Relaxed structures: ZrNi2Si2

In ZrNi2Si2, one Ni atom in 10 was replaced by Al, Zn or Ge. All runs used one cell of 25 atoms, in which the atoms and the lattice relaxed.

Al substituting for Ni in ZrNi2Si2 (I4/mmm), 1 in 10, relaxed in r2SCAN:
{"group": "I-4", "cell": {"a": 8.357, "c": 9.838}, "sites": [["Al", "2d", 0, 0.5, 0.75], ["Ni", "2c", 0, 0.5, 0.25], ["Ni", "8g", 0.0962, 0.7914, 0.7476], ["Ni", "8g", 0.0994, 0.8025, 0.2514], ["Si", "4e", 0, 0, 0.3808], ["Si", "8g", 0.1018, 0.2974, 0.1266], ["Si", "8g", 0.1052, 0.2882, 0.8907], ["Zr", "2a", 0, 0, 0], ["Zr", "8g", 0.0973, 0.3024, 0.4973]]}

Al substituting for Ni in ZrNi2Si2 (I4/mmm), 1 in 10, relaxed in PBEsol:
{"group": "I-4", "cell": {"a": 8.311, "c": 9.834}, "sites": [["Al", "2d", 0, 0.5, 0.75], ["Ni", "2c", 0, 0.5, 0.25], ["Ni", "8g", 0.0964, 0.7917, 0.7475], ["Ni", "8g", 0.0996, 0.8027, 0.2516], ["Si", "4e", 0, 0, 0.3814], ["Si", "8g", 0.1016, 0.2974, 0.1261], ["Si", "8g", 0.1053, 0.2879, 0.8912], ["Zr", "2a", 0, 0, 0], ["Zr", "8g", 0.0974, 0.3024, 0.4973]]}

Al substituting for Ni in ZrNi2Si2 (I4/mmm), 1 in 10, relaxed in r2SCAN+rVV10:
{"group": "I-4", "cell": {"a": 8.336, "c": 9.823}, "sites": [["Al", "2d", 0, 0.5, 0.75], ["Ni", "2c", 0, 0.5, 0.25], ["Ni", "8g", 0.0963, 0.7915, 0.7476], ["Ni", "8g", 0.0995, 0.8026, 0.2514], ["Si", "4e", 0, 0, 0.3809], ["Si", "8g", 0.1018, 0.2974, 0.1265], ["Si", "8g", 0.1052, 0.2882, 0.8908], ["Zr", "2a", 0, 0, 0], ["Zr", "8g", 0.0973, 0.3024, 0.4973]]}

Zn substituting for Ni in ZrNi2Si2 (I4/mmm), 1 in 10, relaxed in r2SCAN:
{"group": "I-4", "cell": {"a": 8.376, "c": 9.768}, "sites": [["Ni", "2c", 0, 0.5, 0.25], ["Ni", "8g", 0.0985, 0.7965, 0.7481], ["Ni", "8g", 0.0997, 0.8012, 0.2518], ["Si", "4e", 0, 0, 0.3804], ["Si", "8g", 0.1007, 0.2984, 0.1242], ["Si", "8g", 0.104, 0.2907, 0.8867], ["Zn", "2d", 0, 0.5, 0.75], ["Zr", "2a", 0, 0, 0], ["Zr", "8g", 0.0986, 0.3012, 0.4977]]}

Zn substituting for Ni in ZrNi2Si2 (I4/mmm), 1 in 10, relaxed in PBEsol:
{"group": "I-4", "cell": {"a": 8.331, "c": 9.758}, "sites": [["Ni", "2c", 0, 0.5, 0.25], ["Ni", "8g", 0.0985, 0.7966, 0.7481], ["Ni", "8g", 0.0997, 0.8011, 0.2519], ["Si", "4e", 0, 0, 0.3808], ["Si", "8g", 0.1006, 0.2984, 0.1236], ["Si", "8g", 0.1039, 0.2907, 0.887], ["Zn", "2d", 0, 0.5, 0.75], ["Zr", "2a", 0, 0, 0], ["Zr", "8g", 0.0987, 0.3013, 0.4979]]}

Zn substituting for Ni in ZrNi2Si2 (I4/mmm), 1 in 10, relaxed in r2SCAN+rVV10:
{"group": "I-4", "cell": {"a": 8.354, "c": 9.753}, "sites": [["Ni", "2c", 0, 0.5, 0.25], ["Ni", "8g", 0.0985, 0.7966, 0.7482], ["Ni", "8g", 0.0997, 0.8012, 0.2518], ["Si", "4e", 0, 0, 0.3805], ["Si", "8g", 0.1007, 0.2984, 0.124], ["Si", "8g", 0.104, 0.2908, 0.8867], ["Zn", "2d", 0, 0.5, 0.75], ["Zr", "2a", 0, 0, 0], ["Zr", "8g", 0.0986, 0.3013, 0.4978]]}

Ge substituting for Ni in ZrNi2Si2 (I4/mmm), 1 in 10, relaxed in r2SCAN:
{"group": "I-4", "cell": {"a": 8.372, "c": 9.809}, "sites": [["Ge", "2d", 0, 0.5, 0.75], ["Ni", "2c", 0, 0.5, 0.25], ["Ni", "8g", 0.0965, 0.7924, 0.7479], ["Ni", "8g", 0.0997, 0.8017, 0.2519], ["Si", "4e", 0, 0, 0.3803], ["Si", "8g", 0.1011, 0.2983, 0.1261], ["Si", "8g", 0.1067, 0.286, 0.8901], ["Zr", "2a", 0, 0, 0], ["Zr", "8g", 0.0975, 0.302, 0.498]]}

Ge substituting for Ni in ZrNi2Si2 (I4/mmm), 1 in 10, relaxed in PBEsol:
{"group": "I-4", "cell": {"a": 8.327, "c": 9.804}, "sites": [["Ge", "2d", 0, 0.5, 0.75], ["Ni", "2c", 0, 0.5, 0.25], ["Ni", "8g", 0.0965, 0.7925, 0.7477], ["Ni", "8g", 0.0999, 0.8019, 0.2522], ["Si", "4e", 0, 0, 0.3809], ["Si", "8g", 0.1008, 0.2981, 0.1259], ["Si", "8g", 0.1069, 0.2856, 0.8908], ["Zr", "2a", 0, 0, 0], ["Zr", "8g", 0.0975, 0.3022, 0.4983]]}

Ge substituting for Ni in ZrNi2Si2 (I4/mmm), 1 in 10, relaxed in r2SCAN+rVV10:
{"group": "I-4", "cell": {"a": 8.35, "c": 9.794}, "sites": [["Ge", "2d", 0, 0.5, 0.75], ["Ni", "2c", 0, 0.5, 0.25], ["Ni", "8g", 0.0964, 0.7924, 0.7479], ["Ni", "8g", 0.0997, 0.8017, 0.2519], ["Si", "4e", 0, 0, 0.3804], ["Si", "8g", 0.1011, 0.2983, 0.1261], ["Si", "8g", 0.1067, 0.286, 0.8902], ["Zr", "2a", 0, 0, 0], ["Zr", "8g", 0.0974, 0.302, 0.4981]]}
